Relaxed structures: CdS

In CdS, a fraction x of the S atoms was replaced by Se. Every composition used one cell of 8 atoms with 4 of these sites, and the atoms and the lattice relaxed.

CdS (F-43m), relaxed in vdW-DF2 (VASP):
{"group": "F-43m", "cell": {"a": 6.073}, "sites": [["Cd", "4a", 0, 0, 0], ["S", "4d", 0.25, 0.25, 0.75]]}

CdS (F-43m), relaxed in revM06 (VASP):
{"group": "F-43m", "cell": {"a": 5.901}, "sites": [["Cd", "4a", 0, 0, 0], ["S", "4d", 0.25, 0.25, 0.75]]}

Cd4SeS3 (P-43m), relaxed in r2SCAN (VASP):
{"group": "P-43m", "cell": {"a": 5.947}, "sites": [["Cd", "4e", 0.2441, 0.2441, 0.7559], ["S", "3d", 0, 0, 0.5], ["Se", "1b", 0.5, 0.5, 0.5]]}

Cd4SeS3 (P-43m), relaxed in vdW-DF2 (VASP):
{"group": "P-43m", "cell": {"a": 6.146}, "sites": [["Cd", "4e", 0.2441, 0.2441, 0.7559], ["S", "3d", 0, 0, 0.5], ["Se", "1b", 0.5, 0.5, 0.5]]}

Cd4SeS3 (P-43m), relaxed in HSE06 (VASP):
{"group": "P-43m", "cell": {"a": 5.954}, "sites": [["Cd", "4e", 0.2442, 0.2442, 0.7558], ["S", "3d", 0, 0, 0.5], ["Se", "1b", 0.5, 0.5, 0.5]]}

Cd2SeS (P-4m2), relaxed in r2SCAN (VASP):
{"group": "P-4m2", "cell": {"a": 4.25, "c": 6.009}, "sites": [["Cd", "2g", 0, 0.5, 0.2619], ["S", "1d", 0, 0, 0.5], ["Se", "1b", 0.5, 0.5, 0]]}

Cd2SeS (P-4m2), relaxed in vdW-DF2 (VASP):
{"group": "P-4m2", "cell": {"a": 4.396, "c": 6.224}, "sites": [["Cd", "2g", 0, 0.5, 0.262], ["S", "1d", 0, 0, 0.5], ["Se", "1b", 0.5, 0.5, 0]]}

Cd2SeS (P-4m2), relaxed in HSE06 (VASP):
{"group": "P-4m2", "cell": {"a": 4.256, "c": 6.017}, "sites": [["Cd", "2g", 0, 0.5, 0.2617], ["S", "1d", 0, 0, 0.5], ["Se", "1b", 0.5, 0.5, 0]]}

Cd2SeS (P-4m2), relaxed in revM06 (VASP):
{"group": "P-4m2", "cell": {"a": 4.256, "c": 6.011}, "sites": [["Cd", "2g", 0, 0.5, 0.2614], ["S", "1d", 0, 0, 0.5], ["Se", "1b", 0.5, 0.5, 0]]}

Cd4Se3S (P-43m), relaxed in r2SCAN (VASP):
{"group": "P-43m", "cell": {"a": 6.074}, "sites": [["Cd", "4e", 0.244, 0.244, 0.244], ["S", "1a", 0, 0, 0], ["Se", "3c", 0, 0.5, 0.5]]}

Cd4Se3S (P-43m), relaxed in vdW-DF2 (VASP):
{"group": "P-43m", "cell": {"a": 6.293}, "sites": [["Cd", "4e", 0.2439, 0.2439, 0.2439], ["S", "1a", 0, 0, 0], ["Se", "3c", 0, 0.5, 0.5]]}

Cd4Se3S (P-43m), relaxed in HSE06 (VASP):
{"group": "P-43m", "cell": {"a": 6.082}, "sites": [["Cd", "4e", 0.2442, 0.2442, 0.2442], ["S", "1a", 0, 0, 0], ["Se", "3c", 0, 0.5, 0.5]]}

CdSe (F-43m), relaxed in vdW-DF2 (VASP):
{"group": "F-43m", "cell": {"a": 6.367}, "sites": [["Cd", "4a", 0, 0, 0], ["Se", "4d", 0.25, 0.25, 0.75]]}

CdSe (F-43m), relaxed in revM06 (VASP):
{"group": "F-43m", "cell": {"a": 6.136}, "sites": [["Cd", "4a", 0, 0, 0], ["Se", "4d", 0.25, 0.25, 0.75]]}
